YNi2CuGa4 (R-3m)

The starting structure is a calculated one from the Alexandria database (agm004792257).

Our DFT code relaxed the cell in r2SCAN, with our DFT code's soft PAW datasets, plane waves to 500 eV, Gaussian smearing of 0.1 eV. That geometry also served for the hybrid HSE06 (our DFT code). A copy was also relaxed with PBEsol (our DFT code) and the machine-learned potential SevenNet-l3i5.

Computing times, on virtual CPUs of a shared Intel Xeon server
Method | k-points | One run
r2SCAN (our DFT code) | 12×12×12 | 2.5 min on 2 CPUs
r2SCAN (VASP) | 12×12×12 | not given
PBEsol (our DFT code) | 12×12×12 | 3.1 min on 1 CPU
r2SCAN (our DFT code, second run) | 12×12×12 | 1.9 min on 2 CPUs
HSE06 (our DFT code) | 11×11×11 | 95 s on 16 CPUs
SevenNet-l3i5 | n/a | under 1 s on 1 CPU
One run is the wall time to compute the 8-atom cell from scratch, at fixed geometry with those k-points, plus any analysis of its bands, orbitals and charges, which differs between methods.

The properties listed below are for a state with no moment on Ni. HSE06 tends to make a metal's bands too wide and its moments too large, so a GGA is often nearer to measurement. The density of states is a broadened average over interpolated bands, and can be 20% or more from the value at the Fermi level itself.

The crystal is trigonal (R-3m). Its primitive cell in extended XYZ format, in Å:
8
Lattice="-2.0319 3.5194 0 2.0319 3.5194 0 -2.0319 -1.1731 -8.5517" pbc="T T T"
Ni 0 2.346 -2.582
Ni -2.032 3.519 -5.97
Cu -2.032 1.173 -4.276
Ga 0 2.346 -5.241
Ga -2.032 3.519 -3.311
Ga -2.032 1.173 -6.763
Ga 0 4.693 -1.788
Y 0 0 0

Property | r2SCAN | HSE06 | PBEsol | SevenNet-l3i5
Formation energy (eV/atom) | −0.421 | n/a | −0.435 | −0.428
Volume per atom (Å³) | 15.29 | n/a | 15.01 | 15.53
Bulk modulus (GPa) | n/a | n/a | 113 | 109
Density of states at E_F (states/eV per atom) | 0.42 | 0.35 | 0.43 | n/a
Shear modulus (GPa) | n/a | n/a | 42 | 22
Debye temperature from elasticity (K) | n/a | n/a | 320 | 233
Highest phonon at Γ (cm⁻¹) | n/a | n/a | 227 | 216

It has no band gap in r2SCAN. It has none in HSE06 either.

At 0 K, PBEsol finds no imaginary vibration at the zone centre.